Computed properties of ScInCS (P2/m)

This crystal was modelled from Y2CS (R-3m) by replacing Y by Sc, then replacing 50% of the Sc by In in an ordered pattern.

How was it computed?
VASP relaxed the cell in r2SCAN, with PBE PAW potentials (C, S, Sc_sv, In_d), a 520 eV cutoff, Gaussian smearing of 0.1 eV. That geometry also served for LDA (VASP). A copy was also relaxed with PBEsol (GPAW) and the machine-learned potential PET-MAD-S 1.6.

Computing times, on virtual CPUs of a shared AMD EPYC server
Method | k-points | One run
r2SCAN (VASP) | 6×10×6 | not given
r2SCAN (GPAW) | 6×10×6 | 7.9 min on 8 CPUs
PBEsol (GPAW) | 6×10×6 | 2.7 min on 8 CPUs
LDA (VASP) | 6×10×6 | not given
LAK (VASP) | 6×10×6 | not given
OFR2 (VASP) | 6×10×6 | not given
HSE06 (VASP) | 6×8×6 | not given
PET-MAD-S 1.6 | n/a | under 1 s on 1 CPU
One run is the wall time to compute the 8-atom cell from scratch, at fixed geometry with those k-points, plus any analysis of its bands, orbitals and charges, which differs between methods. HSE06 (VASP) takes its exact exchange from every second k-point along each axis.

The formation energy's elemental references include diamond-cubic C and the S8 molecule. The density of states is a broadened average over interpolated bands, and can be 20% or more from the value at the Fermi level itself.

What does the calculation predict?
Property | Method and value
Formation energy (eV/atom) | r2SCAN gives −0.640, PBEsol gives −0.490, PET-MAD-S 1.6 gives −0.654
Volume per atom (Å³) | r2SCAN gives 16.11, PBEsol gives 15.66, PET-MAD-S 1.6 gives 15.98
Bulk modulus (GPa) | PET-MAD-S 1.6 gives 118
Density of states at E_F (states/eV per atom) | r2SCAN gives 0.11, PBEsol gives 0.15, LDA gives 0.17

It has no band gap in r2SCAN. It has none in HSE06 either.

What is known of its stability?
At 0 K, PET-MAD-S 1.6 finds no imaginary vibration in a supercell of 64 atoms.

Where are the atoms?
The crystal is monoclinic (P2/m). Its primitive cell in fractional coordinates:
a, b, c = 6.075, 3.514, 6.397 Å; α, β, γ = 90°, 109.32°, 90°
C 0 0 0
C 0.5 0.5 0
S 0 0.5 0.5
S 0.5 0 0.5
Sc 0.2567 0 0.7982
Sc 0.7433 0 0.2018
In 0.7595 0.5 0.804
In 0.2405 0.5 0.196